Computed properties of LaAuSe2 (Pnnm)

LaAuSe2 was built from LaAuS2 (Pnnm) by replacing S by Se.

We optimised the atoms and lattice with plane-wave HSE06 in VASP, keeping the symmetry. We then ran the hybrid DD-RSH-CAM (VASP) on the result. For comparison we relaxed it with r2SCAN (VASP) and the machine-learned potential MACE-MPA-0.

Computing times, on virtual CPUs of a shared Intel Xeon server
Method | k-points | One run
HSE06 (VASP) | 3×3×4 | 5.9 min on 16 CPUs
r2SCAN (VASP) | 4×4×6 | 4.7 min on 2 CPUs
DD-RSH-CAM (VASP) | 2×2×3 | 3.2 min on 4 CPUs
MACE-MPA-0 | n/a | under 1 s on 1 CPU
One run is the wall time to compute the 8-atom cell from scratch, at fixed geometry with those k-points, plus any analysis of its bands, orbitals and charges, which differs between methods. One run of DD-RSH-CAM (VASP) leaves out the run for its permittivity. Semilocal runs correct the energies, forces and stresses of HSE06 (VASP) for a coarse k-mesh, and a single run's time leaves them out.

The DD-RSH-CAM k-mesh misses a band edge, which was reached by a step of 0.55 eV along the r2SCAN bands. DD-RSH-CAM is a range-separated dielectric-dependent hybrid on PBE, with full exact exchange at short range and a share 1/ε∞ at long range. Its range is here the published mean, and isn't fitted. By the cell's electronic permittivity in PBEsol, 1/ε∞ is 11.9%. The HSE06 k-mesh is coarse, which can put its gap about 0.05 eV off.

The crystal is orthorhombic (Pnnm). Its primitive cell in extended XYZ format, in Å:
8
Lattice="6.5892 0 0 0 7.5822 0 0 0 4.6093" pbc="T T T"
Se 1.957 2.335 0
Se 4.632 5.248 0
Se 5.252 1.457 2.305
Se 1.337 6.126 2.305
La 0 0 0
La 3.295 3.791 2.305
Au 0 3.791 0
Au 3.295 0 2.305

La has 6 Se at 3.04 to 3.05 Å.

Property | Method and value
Band gap (eV) | HSE06 gives 2.31, r2SCAN gives 1.89, DD-RSH-CAM gives 2.58
Formation energy (eV/atom) | HSE06 gives −1.466, r2SCAN gives −1.480, MACE-MPA-0 gives −1.295
Volume per atom (Å³) | HSE06 gives 28.79, r2SCAN gives 28.69, MACE-MPA-0 gives 28.85
Bulk modulus (GPa) | MACE-MPA-0 gives 41
Harmonic-mean electron mass (m_e) | r2SCAN gives 0.401

In HSE06 the gap is indirect. Local-orbital vdW-DF in the program SIESTA disagrees on the harmonic-mean electron mass, giving 0.523 m_e. PBEsol in the program GPAW has no result, as it didn't converge within the allowed steps. LDA in the program GPAW has no result, as it didn't converge within the allowed steps.

At 0 K, MACE-MPA-0 finds no imaginary vibration in a supercell of 64 atoms.